Relaxed structures: Cu2CdSnSTe3

In Cu2CdSnSTe3, every Cd atom was replaced by Mg or Zn. Each began in the structure of Cu2CdSnSTe3, and the atoms and the lattice relaxed within its symmetry.

Cu2CdSnSTe3 (Cm), relaxed in PBEsol (VASP):
{"group": "Cm", "cell": {"a": 8.526, "b": 8.539, "c": 7.28, "beta": 125.2}, "sites": [["Cd", "2a", 0.0306, 0.5, 0.5397], ["Cu", "4b", 0.0013, 0.2237, 0.9994], ["S", "2a", 0.3985, 0.5, 0.7969], ["Sn", "2a", 0.4947, 0.5, 0.5303], ["Te", "2a", 0.3967, 0, 0.8152], ["Te", "4b", 0.3662, 0.2489, 0.2333]]}

Cu2MgSnSTe3 (Cm), relaxed in PBEsol (VASP):
{"group": "Cm", "cell": {"a": 8.514, "b": 8.498, "c": 7.264, "beta": 125.37}, "sites": [["Cu", "4b", 0.4986, 0.2759, 0.9986], ["Mg", "2a", 0.0423, 0.5, 0.5506], ["S", "2a", 0.3963, 0.5, 0.7931], ["Sn", "2a", 0.4922, 0.5, 0.525], ["Te", "2a", 0.3944, 0, 0.8105], ["Te", "4b", 0.3665, 0.2435, 0.2356]]}

Cu2ZnSnSTe3 (Cm), relaxed in PBEsol (VASP):
{"group": "Cm", "cell": {"a": 8.327, "b": 8.383, "c": 7.188, "beta": 125.17}, "sites": [["Cu", "4b", 0.4976, 0.2758, 0.9987], ["S", "2a", 0.3808, 0.5, 0.7873], ["Sn", "2a", 0.494, 0.5, 0.5293], ["Te", "2a", 0.4063, 0, 0.8035], ["Te", "4b", 0.3716, 0.2357, 0.2448], ["Zn", "2a", 0.0358, 0.5, 0.5402]]}

Cu2MgSnSTe3 (Cm), held on the lattice of Cu2CdSnSTe3, relaxed in r2SCAN (VASP):
{"group": "Cm", "cell": {"a": 8.594, "b": 8.618, "c": 7.34, "beta": 125.18}, "sites": [["Cu", "4b", 0.4979, 0.276, 0.9991], ["Mg", "2a", 0.0417, 0.5, 0.5476], ["S", "2a", 0.3946, 0.5, 0.7883], ["Sn", "2a", 0.4944, 0.5, 0.5262], ["Te", "2a", 0.3933, 0, 0.806], ["Te", "4b", 0.3678, 0.2452, 0.2405]]}

Cu2MgSnSTe3 (Cm), held on the lattice of Cu2CdSnSTe3, relaxed in PBEsol (VASP):
{"group": "Cm", "cell": {"a": 8.526, "b": 8.539, "c": 7.28, "beta": 125.2}, "sites": [["Cu", "4b", 0.4985, 0.276, 0.9983], ["Mg", "2a", 0.0422, 0.5, 0.5497], ["S", "2a", 0.3964, 0.5, 0.7933], ["Sn", "2a", 0.4927, 0.5, 0.5251], ["Te", "2a", 0.3945, 0, 0.8108], ["Te", "4b", 0.3663, 0.244, 0.2359]]}
